Relaxed structures: PtSe2

In PtSe2, one Pt atom in 9 was replaced by Hf or Re. All runs used one cell of 27 atoms, in which the atoms and the lattice relaxed.

PtSe2 (P-3m1), relaxed in r2SCAN+rVV10 (our DFT code):
{"group": "P-3m1", "cell": {"a": 3.725, "c": 5.318}, "sites": [["Pt", "1a", 0, 0, 0], ["Se", "2d", "1/3", "2/3", 0.7552]]}

PtSe2 (P-3m1), relaxed in SCAN+rVV10 (VASP):
{"group": "P-3m1", "cell": {"a": 3.7, "c": 5.434}, "sites": [["Pt", "1a", 0, 0, 0], ["Se", "2d", "1/3", "2/3", 0.7629]]}

Hf substituting for Pt in PtSe2 (P-3m1), 1 in 9, relaxed in r2SCAN+rVV10 (our DFT code):
{"group": "R-3m", "cell": {"a": 11.062, "c": 17.524}, "sites": [["Hf", "3a", 0, 0, 0], ["Pt", "6c", 0, 0, 0.3317], ["Pt", "18f", 0, 0.3334, 0], ["Se", "18h", 0.1005, 0.5502, 0.5836], ["Se", "18h", 0.1092, 0.5546, 0.9237], ["Se", "18h", 0.1105, 0.2211, 0.5919]]}

Hf substituting for Pt in PtSe2 (P-3m1), 1 in 9, relaxed in rVV10 (our DFT code) (doubtful: it relaxed to a cell whose proportions differ from the given one's by over 8%):
{"group": "R-3m", "cell": {"a": 11.376, "c": 16.56}, "sites": [["Hf", "3a", 0, 0, 0], ["Pt", "6c", 0, 0, 0.3317], ["Pt", "18f", 0, 0.3333, 0], ["Se", "18h", 0.1036, 0.5518, 0.579], ["Se", "18h", 0.1095, 0.5547, 0.9182], ["Se", "18h", 0.1106, 0.2212, 0.5864]]}

Hf substituting for Pt in PtSe2 (P-3m1), 1 in 9, relaxed in SCAN+rVV10 (VASP):
{"group": "R-3m", "cell": {"a": 11.0, "c": 17.695}, "sites": [["Hf", "3a", 0, 0, 0], ["Pt", "6c", 0, 0, 0.3312], ["Pt", "18f", 0, 0.3336, 0], ["Se", "18h", 0.0997, 0.5499, 0.5849], ["Se", "18h", 0.1089, 0.5544, 0.9251], ["Se", "18h", 0.1104, 0.2208, 0.5936]]}

Re substituting for Pt in PtSe2 (P-3m1), 1 in 9, spin-polarized, relaxed in r2SCAN+rVV10 (our DFT code):
{"group": "R-3m", "cell": {"a": 11.141, "c": 16.287}, "sites": [["Pt", "6c", 0, 0, 0.332], ["Pt", "18f", 0, 0.3337, 0], ["Re", "3a", 0, 0, 0], ["Se", "18h", 0.11, 0.555, 0.5841], ["Se", "18h", 0.1104, 0.5552, 0.9189], ["Se", "18h", 0.1108, 0.2216, 0.587]]}

Re substituting for Pt in PtSe2 (P-3m1), 1 in 9, spin-polarized, relaxed in rVV10 (our DFT code):
{"group": "R-3m", "cell": {"a": 11.442, "c": 15.697}, "sites": [["Pt", "6c", 0, 0, 0.3322], ["Pt", "18f", 0, 0.3335, 0], ["Re", "3a", 0, 0, 0], ["Se", "18h", 0.1102, 0.2204, 0.9143], ["Se", "18h", 0.111, 0.5555, 0.9148], ["Se", "18h", 0.111, 0.2221, 0.5829]]}

Re substituting for Pt in PtSe2 (P-3m1), 1 in 9, spin-polarized, relaxed in SCAN+rVV10 (VASP):
{"group": "R-3m", "cell": {"a": 11.078, "c": 16.534}, "sites": [["Pt", "6c", 0, 0, 0.332], ["Pt", "18f", 0, 0.3339, 0], ["Re", "3a", 0, 0, 0], ["Se", "18h", 0.1092, 0.5546, 0.586], ["Se", "18h", 0.1105, 0.5553, 0.921], ["Se", "18h", 0.1108, 0.2216, 0.5891]]}
